Relaxed structures: MoAg

The crystal structure of MoAg was changed from P21/m to CsCl type or CuPt type. The composition was held, and the atoms and the lattice relaxed within each structure's symmetry.

MoAg (Pm-3m), unstable to distortion according to a learned potential, relaxed in PBEsol:
{"group": "Pm-3m", "cell": {"a": 3.176}, "sites": [["Ag", "1a", 0, 0, 0], ["Mo", "1b", 0.5, 0.5, 0.5]]}
